BiGaN2 (P4/mmm)

This crystal was derived from ScInN2 (P4/mmm; itself made from ScN by substitution) by replacing In by Ga, then replacing Sc by Bi.

Structure relaxed by PBEsol in the program VASP. Also run on that structure: r2SCAN (VASP). Relaxed separately: the machine-learned potential PET-MAD-S 1.6.

Computing times, on virtual CPUs of a shared server
Method | k-points | One run
PBEsol (VASP) | 13×13×9 | 78 s on 1 CPU
r2SCAN (VASP) | 13×13×9 | 3.8 min on 1 CPU
PET-MAD-S 1.6 | n/a | under 1 s on 1 CPU
One run is the wall time to compute the 4-atom cell from scratch, at fixed geometry with those k-points, plus any analysis of its bands, orbitals and charges, which differs between methods.

A machine-learned potential finds that this structure, once disturbed, distorts and gains at least 357 meV per atom. The density of states is a broadened average over interpolated bands, and can be 20% or more from the value at the Fermi level itself. The Fermi velocity is from interpolated bands, which at times puts it 10 to 20% too low.

The crystal is tetragonal (P4/mmm). Its primitive cell in POSCAR format:
BiGaN2
1.0
3.3843 0 0
0 3.3843 0
0 0 4.7375
N Bi Ga
2 1 1
Direct
0 0 0.5
0.5 0.5 0
0 0 0
0.5 0.5 0.5

At 0 K, PET-MAD-S 1.6 finds it unstable, with imaginary vibration at the zone centre (down to 284i cm⁻¹). In PBEsol it is unstable against its elements.

Property | PBEsol | PET-MAD-S 1.6 | r2SCAN
Formation energy (eV/atom) | 0.554 | 0.669 | n/a
Volume per atom (Å³) | 13.56 | 13.58 | n/a
Bulk modulus (GPa) | n/a | 158 | n/a
Density of states at E_F (states/eV per atom) | 0.27 | n/a | 0.23
Mean Fermi velocity (10⁵ m/s) | 7.7 | n/a | 8.4

It has no band gap in PBEsol.